Relaxed structures: CsAgSnCl6

One point defect at a time was put into CsAgSnCl6: Cl vacancy; Cu interstitial; Xe interstitial. The perfect cell has 27 atoms. Its lattice was held, and the atoms relaxed.

CsAgSnCl6 (P312), relaxed in HSE06:
{"group": "P312", "cell": {"a": 6.943, "c": 7.621}, "sites": [["Ag", "1d", "1/3", "2/3", 0.5], ["Cl", "6l", 0.3885, 0.037, 0.6863], ["Cs", "1a", 0, 0, 0], ["Sn", "1f", "2/3", "1/3", 0.5]]}

A neutral Cl vacancy in CsAgSnCl6 (P312), 27-atom cell, spin-polarized, relaxed in HSE06:
26
Lattice="6.943 0 7.6213 -3.4715 6.0128 7.6213 -3.4715 -6.0128 7.6213" pbc="T T T"
Cl -1.324 -2.537 5.329
Cl -1.776 1.894 5.402
Cs 0.167 -0.214 7.541
Cs -3.352 -5.623 7.596
Cl -1.778 -2.981 9.352
Cl 1.906 -2.712 9.356
Cl 1.625 2.377 9.674
Cl 4.393 0.265 9.984
Cl -2.536 3.782 10.234
Cl -1.921 0.373 10.506
Sn 0.111 -3.439 11.068
Ag 3.577 -1.971 11.336
Ag -0.035 3.676 11.335
Sn 3.4 2.026 11.39
Ag -3.416 -2.066 11.454
Sn -3.36 1.951 11.648
Cl 2.083 0.299 12.476
Cl 2.304 3.784 12.709
Cl 1.917 -3.563 12.877
Cl -1.66 -3.37 12.964
Cl -3.963 0.084 13.166
Cl -1.533 2.538 13.225
Cs -0.593 -0.215 15.401
Cl 1.258 -2.319 17.762
Cl 1.729 1.558 17.796
Cl -3.248 0.223 18.026

A neutral Cl vacancy in CsAgSnCl6 (P312), 27-atom cell, spin-polarized, relaxed in PBEsol:
26
Lattice="6.7754 0 7.5659 -3.3877 5.8677 7.5659 -3.3877 -5.8677 7.5659" pbc="T T T"
Cl -1.345 -2.457 5.357
Cl -1.799 2.11 5.663
Cs -3.317 -5.591 7.474
Cs 0.092 -0.178 7.471
Cl -1.694 -2.948 9.096
Cl 1.943 -2.401 9.372
Cl 1.619 2.218 9.64
Cl 4.548 0.309 10.194
Cl -2.465 3.702 10.152
Cl -1.876 0.274 10.42
Sn 0.139 -3.442 10.865
Ag -0.071 3.568 11.115
Ag -3.252 -1.935 11.153
Ag 3.462 -1.845 11.404
Sn 3.347 2.043 11.457
Sn -3.311 1.878 11.599
Cl 2.062 0.251 12.519
Cl -1.741 -3.299 12.696
Cl 2.051 3.765 12.658
Cl 1.79 -3.442 12.851
Cl -3.866 0.007 13.12
Cl -1.44 2.455 13.118
Cs -0.603 -0.577 14.911
Cl -2.97 0.093 17.666
Cl 1.606 1.513 17.705
Cl 1.215 -2.105 17.754

A neutral Cl vacancy in CsAgSnCl6 (P312), 27-atom cell, spin-polarized, relaxed in r2SCAN:
26
Lattice="6.8396 0 7.695 -3.4198 5.9233 7.695 -3.4198 -5.9233 7.695" pbc="T T T"
Cl -1.722 1.793 5.363
Cl -1.359 -2.524 5.509
Cs 0.236 -0.21 7.615
Cs -3.275 -5.507 7.702
Cl -1.761 -2.856 9.431
Cl 1.929 -2.747 9.387
Cl 1.558 2.402 9.714
Cl 4.288 0.195 10.013
Cl -2.586 3.799 10.438
Cl -1.839 0.402 10.688
Sn 0.129 -3.33 11.154
Ag 3.593 -1.998 11.395
Sn 3.335 1.984 11.439
Ag -0.061 3.642 11.434
Ag -3.362 -2.007 11.563
Sn -3.312 1.928 11.864
Cl 1.968 0.273 12.496
Cl 2.291 3.775 12.768
Cl 1.944 -3.561 12.936
Cl -1.627 -3.321 13.07
Cl -3.846 0.019 13.378
Cl -1.469 2.566 13.412
Cs -0.649 -0.225 15.567
Cl 1.285 -2.298 17.873
Cl 1.647 1.481 18.115
Cl -3.269 0.233 18.183

A neutral Cu interstitial in CsAgSnCl6 (P312), 27-atom cell, spin-polarized, relaxed in HSE06:
28
Lattice="6.943 0 7.6213 -3.4715 6.0128 7.6213 -3.4715 -6.0128 7.6213" pbc="T T T"
Cl -0.997 -2.254 5.109
Cl 2.474 0.3 5.243
Cl -1.216 2.601 6.005
Cs 0.177 -0.108 7.73
Cl 1.522 2.59 9.442
Cl 3.95 0.042 9.584
Cl 1.148 -2.431 9.944
Cl -2.545 0.217 9.965
Cl -2.263 3.661 9.97
Cl -2.064 -3.818 10.069
Sn 3.379 2.138 10.896
Sn -3.438 2.019 11.348
Sn -0.011 -4.027 11.391
Ag 3.492 -2.071 11.406
Ag -0.119 4.074 11.588
Ag -3.347 -1.948 11.652
Cl 2.251 3.783 12.624
Cl 2.043 -4.102 12.708
Cl -4.477 0.297 12.739
Cl -0.9 -2.252 12.826
Cl -1.475 2.02 12.825
Cu 4.082 1.3 13.261
Cl 2.699 -0.312 13.358
Cs 3.432 5.899 15.226
Cs -0.121 -0.026 15.375
Cl 1.477 -2.402 17.426
Cl -2.789 0.185 17.525
Cl 1.558 2.205 17.488

A neutral Cu interstitial in CsAgSnCl6 (P312), 27-atom cell, spin-polarized, relaxed in PBEsol:
28
Lattice="6.7754 0 7.5659 -3.3877 5.8677 7.5659 -3.3877 -5.8677 7.5659" pbc="T T T"
Cl -1.001 -2.142 5.06
Cl 2.447 0.254 5.283
Cl -1.176 2.604 5.968
Cs 0.118 -0.09 7.655
Cl 1.455 2.575 9.322
Cl 3.858 -0.029 9.498
Cl 1.143 -2.341 9.854
Cl -2.48 0.144 9.882
Cl -2.145 3.59 9.883
Cl -2.068 -3.783 10.021
Sn 3.303 2.079 10.798
Sn 0.004 -3.929 11.33
Ag 3.418 -2.004 11.306
Sn -3.362 1.963 11.261
Ag -3.278 -1.909 11.549
Ag -0.142 3.976 11.527
Cl 2.07 -3.949 12.649
Cl -4.42 0.245 12.648
Cl 2.135 3.639 12.578
Cl -0.92 -2.138 12.735
Cl -1.403 1.96 12.75
Cl 2.645 -0.31 13.245
Cu 3.983 1.31 13.151
Cs 3.336 5.711 15.101
Cs -0.107 -0.036 15.259
Cl 1.503 -2.291 17.291
Cl 1.481 2.176 17.324
Cl -2.666 0.119 17.437

A neutral Cu interstitial in CsAgSnCl6 (P312), 27-atom cell, spin-polarized, relaxed in r2SCAN:
28
Lattice="6.8396 0 7.695 -3.4198 5.9233 7.695 -3.4198 -5.9233 7.695" pbc="T T T"
Cl -0.951 -2.127 5.069
Cl 2.447 0.255 5.336
Cl -1.18 2.621 6.085
Cs 0.125 -0.125 7.788
Cl 1.458 2.551 9.571
Cl 3.885 -0.002 9.656
Cl -2.169 3.586 10.01
Cl 1.116 -2.361 10.076
Cl -2.52 0.146 10.056
Cl -2.086 -3.808 10.231
Sn 3.345 2.086 11.001
Sn -3.391 1.991 11.412
Sn -0.011 -3.975 11.539
Ag 3.437 -2.016 11.522
Ag -0.102 3.986 11.691
Ag -3.326 -1.914 11.781
Cl 2.067 -4.039 12.836
Cl -4.492 0.317 12.821
Cl 2.241 3.73 12.771
Cl -1.43 1.953 12.907
Cl -0.898 -2.188 12.97
Cu 4.027 1.324 13.367
Cl 2.698 -0.318 13.537
Cs 3.395 5.799 15.382
Cs -0.139 -0.015 15.519
Cl 1.472 -2.341 17.589
Cl 1.508 2.199 17.613
Cl -2.722 0.153 17.734

A neutral Xe interstitial in CsAgSnCl6 (P312), 27-atom cell, relaxed in HSE06:
28
Lattice="6.943 0 7.6213 -3.4715 6.0128 7.6213 -3.4715 -6.0128 7.6213" pbc="T T T"
Cl -1.46 1.732 4.07
Cl 1.64 1.128 5.246
Cl -1.642 -3.172 5.834
Cs -3.008 -5.442 8.101
Cs 0.459 -0.633 8.148
Cl 1.696 2.512 8.759
Cl 4.107 -0.005 8.862
Cl -1.528 -2.795 10.136
Cl 1.935 -3.231 10.205
Sn 3.556 1.978 10.208
Cl -1.572 1.368 10.486
Cl -3.881 3.98 10.662
Ag -3.818 -1.854 11.249
Ag 3.92 -1.726 11.27
Cl 2.847 3.911 11.549
Cl 2.295 0.412 11.595
Sn 0.041 -4.006 11.68
Sn -3.367 1.963 11.945
Ag 0.248 4.149 11.867
Cl 1.583 -5.343 12.959
Cl 0.3 -2.052 12.998
Cl -1.619 3.136 13.337
Cl -3.135 -0.046 13.353
Xe 3.081 2.175 14.92
Cs -0.595 -0.048 15.797
Cl 1.606 -2.649 16.471
Cl -3.615 0.062 17.695
Cl 1.974 0.608 18.316

A neutral Xe interstitial in CsAgSnCl6 (P312), 27-atom cell, relaxed in PBEsol:
28
Lattice="6.7754 0 7.5659 -3.3877 5.8677 7.5659 -3.3877 -5.8677 7.5659" pbc="T T T"
Cl -1.348 1.697 3.989
Cl 1.53 1.103 5.278
Cl -1.691 -3.081 5.715
Cs -2.948 -5.28 8.063
Cs 0.475 -0.645 8.139
Cl 3.975 -0.077 8.743
Cl 1.586 2.475 8.671
Cl -1.538 -2.678 10.085
Sn 3.467 1.92 10.095
Cl 1.943 -3.167 10.177
Cl -1.419 1.386 10.389
Cl -3.818 3.933 10.522
Ag -3.77 -1.796 11.162
Ag 3.845 -1.686 11.229
Cl 2.776 3.861 11.448
Cl 2.248 0.338 11.525
Sn 0.015 -3.902 11.636
Sn -3.264 1.92 11.811
Ag 0.275 4.118 11.913
Cl 1.527 -5.281 12.94
Cl 0.309 -1.946 12.953
Cl -3.063 -0.1 13.223
Cl -1.551 3.099 13.262
Xe 3.092 2.108 14.768
Cs -0.628 -0.064 15.716
Cl 1.593 -2.582 16.266
Cl -3.573 0.012 17.605
Cl 1.957 0.522 18.086

A neutral Xe interstitial in CsAgSnCl6 (P312), 27-atom cell, relaxed in r2SCAN:
28
Lattice="6.8396 0 7.695 -3.4198 5.9233 7.695 -3.4198 -5.9233 7.695" pbc="T T T"
Cl -1.411 1.62 4.037
Cl 1.606 1.049 5.33
Cl -1.675 -3.07 5.85
Cs -2.95 -5.382 8.181
Cs 0.408 -0.625 8.241
Cl 1.633 2.532 8.819
Cl 3.995 -0.066 8.913
Cl 1.929 -3.161 10.338
Cl -1.547 -2.761 10.274
Sn 3.493 1.942 10.26
Cl -1.476 1.33 10.65
Cl -3.75 3.984 10.781
Ag -3.82 -1.821 11.362
Ag 3.885 -1.663 11.408
Cl 2.859 3.898 11.616
Cl 2.186 0.419 11.665
Sn 0.042 -3.961 11.819
Ag 0.273 4.036 12.011
Sn -3.31 1.947 12.067
Cl 1.606 -5.275 13.113
Cl 0.272 -2 13.149
Cl -3.16 -0.087 13.476
Cl -1.565 3.07 13.52
Xe 3.064 2.188 15.033
Cs -0.581 -0.002 15.925
Cl 1.627 -2.612 16.596
Cl -3.546 0.01 17.901
Cl 1.929 0.632 18.454
